Crystal record: K4Mg3NiF12 (Im-3m)

This crystal was derived from KCoF3 (Pm-3m) by replacing Co by Fe, then replacing Fe by Ni, then replacing 75% of the Ni by Mg in an ordered pattern.

How was it computed?
VASP relaxed the cell in r2SCAN, with PBE PAW potentials (F, Mg, K_sv, Ni), a 520 eV cutoff, Gaussian smearing of 0.02 eV. That geometry also served for the hybrid r2SCAN0 (VASP). A copy was also relaxed with PBEsol (GPAW).

Computing times, on virtual CPUs of a shared Intel Xeon server
Method | k-points | One run
r2SCAN (VASP) | 4×4×4 | not given
PBEsol (GPAW) | 4×4×4 | 4.3 min on 6 CPUs
r2SCAN0 (VASP) | 2×2×2 | not given
One run is the wall time to compute the 20-atom cell from scratch, at fixed geometry with those k-points, plus any analysis of its bands, orbitals and charges, which differs between methods.

The spins were started parallel, and another order may lie lower.

Where are the atoms?
The crystal is cubic (Im-3m). Its primitive cell in POSCAR format:
K4Mg3NiF12
1.0
-3.9779 -5.6256 0
3.9779 -5.6256 0
3.9779 0 5.6256
F K Mg Ni
12 4 3 1
Direct
0.7481 0.7519 0
0.75 0.25 0.5
0.25 0.75 0.5
0.2519 0.2481 0
0.5 0.25 0.75
0.5 0.75 0.25
0 0.2481 0.2519
0 0.7519 0.7481
0.75 0 0.25
0.7481 0.5 0.7481
0.25 0 0.75
0.2519 0.5 0.2519
0 0 0
0 0.5 0.5
0.5 0 0.5
0.5 0.5 0
0.5 0 0
0.5 0.5 0.5
0 0 0.5
0 0.5 0

What is known of its stability?
At 0 K, the machine-learned potential PET-OMat-S+D3(BJ) finds no imaginary vibration at the zone centre.

What does the calculation predict?
Band gap (eV): r2SCAN gives 3.64, r2SCAN0 gives 8.75, PBEsol gives 1.77
Formation energy (eV/atom): r2SCAN gives −3.369, PBEsol gives −3.001
Spin moment per atom (μB): r2SCAN gives 0.10, r2SCAN0 gives 0.10, PBEsol gives 0.10
Volume per atom (Å³): r2SCAN gives 12.59, PBEsol gives 12.73

In r2SCAN the valence edge is mainly Ni d; the conduction edge is mainly Ni d.